Relaxed structures: Ni2CuSn

A uniaxial stress strained Ni2CuSn along [001]. Positive strain is tensile. The atoms and the rest of the lattice relaxed, so that the only stress is the imposed one.

Ni2CuSn (Fm-3m), unstable to distortion according to a learned potential, relaxed in LAK (VASP):
{"group": "Fm-3m", "cell": {"a": 6.027}, "sites": [["Cu", "4a", 0, 0, 0], ["Ni", "8c", 0.25, 0.25, 0.25], ["Sn", "4b", 0, 0, 0.5]]}

Ni2CuSn (Fm-3m), -0.75% uniaxial strain along [001], relaxed in r2SCAN (VASP):
{"group": "I4/mmm", "cell": {"a": 4.203, "c": 5.878}, "sites": [["Cu", "2a", 0, 0, 0], ["Ni", "4d", 0, 0.5, 0.25], ["Sn", "2b", 0, 0, 0.5]]}

Ni2CuSn (Fm-3m), -0.75% uniaxial strain along [001], relaxed in PBEsol (VASP):
{"group": "I4/mmm", "cell": {"a": 4.186, "c": 5.854}, "sites": [["Cu", "2a", 0, 0, 0], ["Ni", "4d", 0, 0.5, 0.25], ["Sn", "2b", 0, 0, 0.5]]}

Ni2CuSn (Fm-3m), +0.75% uniaxial strain along [001], relaxed in r2SCAN (VASP):
{"group": "I4/mmm", "cell": {"a": 4.172, "c": 5.966}, "sites": [["Cu", "2a", 0, 0, 0], ["Ni", "4d", 0, 0.5, 0.25], ["Sn", "2b", 0, 0, 0.5]]}

Ni2CuSn (Fm-3m), +0.75% uniaxial strain along [001], relaxed in PBEsol (VASP):
{"group": "I4/mmm", "cell": {"a": 4.155, "c": 5.942}, "sites": [["Cu", "2a", 0, 0, 0], ["Ni", "4d", 0, 0.5, 0.25], ["Sn", "2b", 0, 0, 0.5]]}

Ni2CuSn (Fm-3m), +1.5% uniaxial strain along [001], relaxed in r2SCAN (VASP):
{"group": "I4/mmm", "cell": {"a": 4.156, "c": 6.011}, "sites": [["Cu", "2a", 0, 0, 0], ["Ni", "4d", 0, 0.5, 0.25], ["Sn", "2b", 0, 0, 0.5]]}

Ni2CuSn (Fm-3m), +1.5% uniaxial strain along [001], relaxed in PBEsol (VASP):
{"group": "I4/mmm", "cell": {"a": 4.14, "c": 5.986}, "sites": [["Cu", "2a", 0, 0, 0], ["Ni", "4d", 0, 0.5, 0.25], ["Sn", "2b", 0, 0, 0.5]]}

Ni2CuSn (Fm-3m), +1.5% uniaxial strain along [001], relaxed in LAK (VASP):
{"group": "I4/mmm", "cell": {"a": 4.23, "c": 6.118}, "sites": [["Cu", "2a", 0, 0, 0], ["Ni", "4d", 0, 0.5, 0.25], ["Sn", "2b", 0, 0, 0.5]]}

Ni2CuSn (Fm-3m), +1.5% uniaxial strain along [001], other dimensions held, relaxed in r2SCAN (VASP):
{"group": "I4/mmm", "cell": {"a": 4.187, "c": 6.011}, "sites": [["Cu", "2a", 0, 0, 0], ["Ni", "4d", 0, 0.5, 0.25], ["Sn", "2b", 0, 0, 0.5]]}

Ni2CuSn (Fm-3m), +1.5% uniaxial strain along [001], other dimensions held, relaxed in PBEsol (VASP):
{"group": "I4/mmm", "cell": {"a": 4.171, "c": 5.986}, "sites": [["Cu", "2a", 0, 0, 0], ["Ni", "4d", 0, 0.5, 0.25], ["Sn", "2b", 0, 0, 0.5]]}
